Relaxed structures: TiBiFe2O6

Biaxial strain was applied to TiBiFe2O6 in the (0001) plane. Positive strain is tensile. Indices refer to the conventional cell of the ordered crystal (R3). The atoms and the rest of the lattice relaxed, so that the only stress is the imposed one.

TiBiFe2O6 (R3), +1% biaxial strain in the (0001) plane, spin-polarized, relaxed in PBEsol (VASP):
{"group": "R3", "cell": {"a": 5.322, "c": 13.882}, "sites": [["Bi", "3a", 0, 0, 0.4972], ["Fe", "3a", 0, 0, 0.2222], ["Fe", "3a", 0, 0, 0.7159], ["O", "9b", 0.0028, 0.3282, 0.6221], ["O", "9b", 0.0895, 0.7267, 0.7803], ["Ti", "3a", 0, 0, 0.0116]]}

TiBiFe2O6 (R3), +2% biaxial strain in the (0001) plane, spin-polarized, relaxed in PBEsol (VASP):
{"group": "R3", "cell": {"a": 5.375, "c": 13.71}, "sites": [["Bi", "3a", 0, 0, 0.5032], ["Fe", "3a", 0, 0, 0.2826], ["Fe", "3a", 0, 0, 0.7775], ["O", "9b", 0.0076, 0.3376, 0.045], ["O", "9b", 0.0307, 0.6087, 0.553], ["Ti", "3a", 0, 0, 0.989]]}

TiBiFe2O6 (R3), +3% biaxial strain in the (0001) plane, other dimensions held, spin-polarized, relaxed in PBEsol (VASP):
{"group": "R3", "cell": {"a": 5.428, "c": 14.057}, "sites": [["Bi", "3a", 0, 0, 0.5013], ["Fe", "3a", 0, 0, 0.2206], ["Fe", "3a", 0, 0, 0.7198], ["O", "9b", 0.0069, 0.3341, 0.6213], ["O", "9b", 0.0855, 0.7203, 0.7791], ["Ti", "3a", 0, 0, 0.0109]]}
